CdHg5S3Se3 (Cm)

CdHg5S3Se3 was modelled from Hg2SSe (R3m; itself made from HgS by substitution) by rearranging the S and Se atoms into a pattern of space group R3m, then replacing 16.7% of the Hg by Cd in an ordered pattern.

How was it computed?
r2SCAN: meta-GGA DFT (VASP), gave the structure
HSE06: hybrid DFT (VASP), at the r2SCAN geometry
PBEsol: plane-wave DFT (VASP), relaxed for itself

Computing times, on virtual CPUs of a shared Intel Xeon server
Method | k-points | One run
r2SCAN (VASP) | 4×4×4 | 4 min on 6 CPUs
PBEsol (VASP) | 4×4×4 | 2.9 min on 2 CPUs
TM (VASP) | 4×4×4 | 3.8 min on 4 CPUs
HSE06 (VASP) | 2×2×2 | 2.2 min on 16 CPUs
B3LYP (VASP) | 2×2×2 | 92 s on 16 CPUs
One run is the wall time to compute the 12-atom cell from scratch, at fixed geometry with those k-points, plus any analysis of its bands, orbitals and charges, which differs between methods.

Spin-orbit coupling is left out of the properties listed below, though the crystal holds Hg. The formation energy's elemental references include the S8 molecule. A review of the runs doubts the band gap from B3LYP (VASP), as the run may have ended in a false, metastable or unconverged electronic or spin state.

What does the calculation predict?
Method | Band gap (eV) | Formation energy (eV/atom) | Volume per atom (Å³)
r2SCAN | 0.00 | −0.298 | 27.77
HSE06 | 0.28 | n/a | n/a
PBEsol | 0.00 | −0.243 | 27.10

It has no band gap in r2SCAN.

What is known of its stability?
At 0 K, the machine-learned potential PET-OMAD-S finds no imaginary vibration at the zone centre. Its r2SCAN energy of mixing from Hg2SSe and Cd2SSe in the R3m structure is +5 meV/atom.

Where are the atoms?
data_CdHg5S3Se3
_symmetry_space_group_name_H-M 'Cm'
_symmetry_Int_Tables_number 8
_cell_length_a 7.412
_cell_length_b 12.838
_cell_length_c 7.427
_cell_angle_alpha 90
_cell_angle_beta 109.44
_cell_angle_gamma 90
loop_
_atom_site_label
_atom_site_fract_x
_atom_site_fract_y
_atom_site_fract_z
S1 0.7958 0 0.3865
S2 0.2961 0.1668 0.3887
Se1 0.2938 0.3345 0.8845
Se2 0.2968 0 0.8847
Cd1 0.6743 0 0.0234
Hg1 0.1741 0.1668 0.0222
Hg2 0.1674 0.3335 0.5018
Hg3 0.1672 0 0.5019